Relaxed structures: WAl5

In WAl5, one W atom in 6 was replaced by Nb, Mo or Ta. All runs used one cell of 36 atoms, in which the atoms and the lattice relaxed.

Nb substituting for W in WAl5 (P6322), 1 in 6, relaxed in r2SCAN:
{"group": "P321", "cell": {"a": 8.456, "c": 8.864}, "sites": [["Al", "1b", 0, 0, 0.5], ["Al", "2d", "1/3", "2/3", 0.5017], ["Al", "3e", 0, 0.3356, 0], ["Al", "3e", 0, 0.665, 0], ["Al", "3f", 0, 0.3335, 0.5], ["Al", "6g", 0.1092, 0.8863, 0.2515], ["Al", "6g", 0.1128, 0.5578, 0.2512], ["Al", "6g", 0.2201, 0.7769, 0.7513], ["Nb", "1a", 0, 0, 0], ["W", "2d", "1/3", "2/3", 0.0003], ["W", "3f", 0, 0.6661, 0.5]]}

Nb substituting for W in WAl5 (P6322), 1 in 6, relaxed in PBEsol:
{"group": "P321", "cell": {"a": 8.466, "c": 8.86}, "sites": [["Al", "1a", 0, 0, 0], ["Al", "2d", "1/3", "2/3", 0.0016], ["Al", "3e", 0, 0.3334, 0], ["Al", "3f", 0, 0.3354, 0.5], ["Al", "3f", 0, 0.6651, 0.5], ["Al", "6g", 0.1085, 0.886, 0.7514], ["Al", "6g", 0.1131, 0.5584, 0.7511], ["Al", "6g", 0.22, 0.7762, 0.2511], ["Nb", "1b", 0, 0, 0.5], ["W", "2d", "1/3", "2/3", 0.5002], ["W", "3e", 0, 0.6661, 0]]}

Nb substituting for W in WAl5 (P6322), 1 in 6, relaxed in HSE06:
{"group": "P321", "cell": {"a": 8.474, "c": 8.861}, "sites": [["Al", "1b", 0, 0, 0.5], ["Al", "2d", "1/3", "2/3", 0.5017], ["Al", "3e", 0, 0.3355, 0], ["Al", "3e", 0, 0.6652, 0], ["Al", "3f", 0, 0.3334, 0.5], ["Al", "6g", 0.1082, 0.8859, 0.2514], ["Al", "6g", 0.1132, 0.5584, 0.2511], ["Al", "6g", 0.2199, 0.7763, 0.7513], ["Nb", "1a", 0, 0, 0], ["W", "2d", "1/3", "2/3", 0.0002], ["W", "3f", 0, 0.666, 0.5]]}

Mo substituting for W in WAl5 (P6322), 1 in 6, relaxed in r2SCAN:
{"group": "P321", "cell": {"a": 8.437, "c": 8.826}, "sites": [["Al", "1a", 0, 0, 0], ["Al", "2d", "1/3", "2/3", 0.9998], ["Al", "3e", 0, 0.6668, 0], ["Al", "3f", 0, 0.3337, 0.5], ["Al", "3f", 0, 0.6666, 0.5], ["Al", "6g", 0.1083, 0.2208, 0.2502], ["Al", "6g", 0.1125, 0.5543, 0.2499], ["Al", "6g", 0.2206, 0.4454, 0.7498], ["Mo", "1b", 0, 0, 0.5], ["W", "2d", "1/3", "2/3", 0.4999], ["W", "3e", 0, 0.3337, 0]]}

Mo substituting for W in WAl5 (P6322), 1 in 6, relaxed in PBEsol:
{"group": "P321", "cell": {"a": 8.447, "c": 8.824}, "sites": [["Al", "1a", 0, 0, 0], ["Al", "2d", "1/3", "2/3", 0.9998], ["Al", "3e", 0, 0.6668, 0], ["Al", "3f", 0, 0.3337, 0.5], ["Al", "3f", 0, 0.6667, 0.5], ["Al", "6g", 0.1078, 0.2204, 0.2503], ["Al", "6g", 0.1127, 0.554, 0.2499], ["Al", "6g", 0.2203, 0.4457, 0.7498], ["Mo", "1b", 0, 0, 0.5], ["W", "2d", "1/3", "2/3", 0.5], ["W", "3e", 0, 0.3337, 0]]}

Mo substituting for W in WAl5 (P6322), 1 in 6, relaxed in HSE06:
{"group": "P321", "cell": {"a": 8.455, "c": 8.82}, "sites": [["Al", "1b", 0, 0, 0.5], ["Al", "2d", "1/3", "2/3", 0.5002], ["Al", "3e", 0, 0.3332, 0], ["Al", "3e", 0, 0.6664, 0], ["Al", "3f", 0, 0.3332, 0.5], ["Al", "6g", 0.1076, 0.8873, 0.2497], ["Al", "6g", 0.1128, 0.5589, 0.25], ["Al", "6g", 0.2203, 0.7745, 0.7502], ["Mo", "1a", 0, 0, 0], ["W", "2d", "1/3", "2/3", 0], ["W", "3f", 0, 0.6663, 0.5]]}

Ta substituting for W in WAl5 (P6322), 1 in 6, relaxed in r2SCAN:
{"group": "P321", "cell": {"a": 8.453, "c": 8.862}, "sites": [["Al", "1a", 0, 0, 0], ["Al", "2d", "1/3", "2/3", 0.9985], ["Al", "3e", 0, 0.6666, 0], ["Al", "3f", 0, 0.3346, 0.5], ["Al", "3f", 0, 0.6646, 0.5], ["Al", "6g", 0.1091, 0.2228, 0.2486], ["Al", "6g", 0.1128, 0.555, 0.249], ["Al", "6g", 0.2203, 0.4435, 0.7489], ["Ta", "1b", 0, 0, 0.5], ["W", "2d", "1/3", "2/3", 0.4997], ["W", "3e", 0, 0.3337, 0]]}

Ta substituting for W in WAl5 (P6322), 1 in 6, relaxed in PBEsol:
{"group": "P321", "cell": {"a": 8.464, "c": 8.86}, "sites": [["Al", "1a", 0, 0, 0], ["Al", "2d", "1/3", "2/3", 0.9986], ["Al", "3e", 0, 0.6666, 0], ["Al", "3f", 0, 0.3345, 0.5], ["Al", "3f", 0, 0.6647, 0.5], ["Al", "6g", 0.1084, 0.2224, 0.2486], ["Al", "6g", 0.1131, 0.5547, 0.249], ["Al", "6g", 0.2202, 0.444, 0.749], ["Ta", "1b", 0, 0, 0.5], ["W", "2d", "1/3", "2/3", 0.4998], ["W", "3e", 0, 0.3338, 0]]}

Ta substituting for W in WAl5 (P6322), 1 in 6, relaxed in HSE06:
{"group": "P321", "cell": {"a": 8.473, "c": 8.861}, "sites": [["Al", "1a", 0, 0, 0], ["Al", "2d", "1/3", "2/3", 0.9985], ["Al", "3e", 0, 0.6666, 0], ["Al", "3f", 0, 0.3345, 0.5], ["Al", "3f", 0, 0.6645, 0.5], ["Al", "6g", 0.1082, 0.2225, 0.2485], ["Al", "6g", 0.1132, 0.5548, 0.2489], ["Al", "6g", 0.22, 0.4438, 0.7489], ["Ta", "1b", 0, 0, 0.5], ["W", "2d", "1/3", "2/3", 0.4998], ["W", "3e", 0, 0.3339, 0]]}
